Relaxed structures: Ga8Se7S

The amount of As in Ga8Se7S was varied, by putting it in place of one Se atom (site 4 of 7) in cells of 48 and 16 atoms. In each cell the atoms and the lattice relaxed.

As substituting for Se (site 4 of 7) in Ga8Se7S (P3m1), 4.76% As, spin-polarized, relaxed in PBE+D3(BJ) (GPAW):
{"group": "P31m", "cell": {"a": 6.537, "c": 31.224}, "sites": [["As", "1a", 0, 0, 0.6687], ["Ga", "1a", 0, 0, 0.0367], ["Ga", "1a", 0, 0, 0.4589], ["Ga", "1a", 0, 0, 0.5375], ["Ga", "1a", 0, 0, 0.9582], ["Ga", "2b", "1/3", "2/3", 0.0367], ["Ga", "2b", "1/3", "2/3", 0.4591], ["Ga", "2b", "1/3", "2/3", 0.5379], ["Ga", "2b", "1/3", "2/3", 0.9582], ["Ga", "3c", 0, 0.3333, 0.2131], ["Ga", "3c", 0, 0.3333, 0.2916], ["Ga", "3c", 0, 0.6663, 0.7856], ["Ga", "3c", 0, 0.6776, 0.7066], ["S", "3c", 0, 0.6664, 0.4264], ["Se", "1a", 0, 0, 0.175], ["Se", "1a", 0, 0, 0.3294], ["Se", "1a", 0, 0, 0.8236], ["Se", "2b", "1/3", "2/3", 0.1751], ["Se", "2b", "1/3", "2/3", 0.3294], ["Se", "2b", "1/3", "2/3", 0.6727], ["Se", "2b", "1/3", "2/3", 0.8237], ["Se", "3c", 0, 0.3333, 0.0747], ["Se", "3c", 0, 0.3335, 0.9203], ["Se", "3c", 0, 0.6676, 0.5755]]}

As substituting for Se (site 4 of 7) in Ga8Se7S (P3m1), 14.3% As, spin-polarized, relaxed in PBE+D3(BJ) (GPAW):
16
Lattice="3.7688 0 0 -1.8844 -3.2639 0 0 0 -31.1755" pbc="T T T"
Ga 0 0 -29.863
Se 0 -2.176 -28.675
Se 0 0 -25.629
Ga 1.884 -1.088 -24.437
Ga 1.884 -1.088 -21.954
As 0 0 -20.859
Se 1.884 -1.088 -18.01
Ga 0 0 -16.816
Ga 0 0 -14.357
S 1.884 -1.088 -13.335
Se 0 0 -10.295
Ga 0 -2.176 -9.111
Ga 0 -2.176 -6.66
Se 0 0 -5.47
Se 0 -2.176 -2.327
Ga 0 0 -1.139
